AgHfZrPd (P4mm)

AgHfZrPd was derived from MgHfZrPd (P4mm) by replacing Mg by Ag.

How was it computed?
r2SCAN: meta-GGA DFT (VASP), gave the structure
HSE06: hybrid DFT (VASP), at the r2SCAN geometry
PBEsol: plane-wave DFT (VASP), relaxed for itself
RPA@r2SCAN: random-phase approximation (VASP), at the r2SCAN geometry

Computing times, on virtual CPUs of a shared Intel Xeon server
Method | k-points | One run
r2SCAN (VASP) | 11×11×5 | not given
r2SCAN (GPAW) | 11×11×5 | 4.7 min on 2 CPUs
PBEsol (VASP) | 11×11×5 | not given
MS-PBEl (VASP) | 11×11×5 | not given
SCAN (GPAW) | 11×11×5 | 4.4 min on 2 CPUs
HSE06 (VASP) | 12×12×6 | not given
RPA@r2SCAN (VASP) | n/a | not given
One run is the wall time to compute the 4-atom cell from scratch, at fixed geometry with those k-points, plus any analysis of its bands, orbitals and charges, which differs between methods. HSE06 (VASP) takes its exact exchange from every second k-point along each axis. The RPA's time for a cell covers about twenty starts of its program, on the primitive cell and several k-meshes, which count as one run.

The RPA's numerical error is about 5 meV per atom in a crystal with a clear gap and 15 in one without, or at times three times that, so it doesn't resolve smaller differences. HSE06 tends to make a metal's bands too wide and its moments too large, so a GGA is often nearer to measurement. The density of states is a broadened average over interpolated bands, and can be 20% or more from the value at the Fermi level itself.

What does the calculation predict?
Formation energy (eV/atom): r2SCAN gives −0.421, PBEsol gives −0.422, RPA@r2SCAN gives −0.411
Volume per atom (Å³): r2SCAN gives 18.98, PBEsol gives 18.44
Density of states within 0.4 eV of E_F (states/eV per atom): r2SCAN gives 0.48, HSE06 gives 0.39, PBEsol gives 0.53

It has no band gap in r2SCAN. It has none in HSE06 either.

What is known of its stability?
At 0 K, the machine-learned potential PET-MAD-S 1.6 finds no imaginary vibration in a supercell of 16 atoms.

Where are the atoms?
data_AgHfZrPd
_symmetry_space_group_name_H-M 'P4mm'
_symmetry_Int_Tables_number 99
_cell_length_a 3.391
_cell_length_b 3.391
_cell_length_c 6.603
_cell_angle_alpha 90
_cell_angle_beta 90
_cell_angle_gamma 90
loop_
_atom_site_label
_atom_site_fract_x
_atom_site_fract_y
_atom_site_fract_z
Ag1 0 0 0.9757
Zr1 0.5 0.5 0.7228
Pd1 0.5 0.5 0.215
Hf1 0 0 0.4262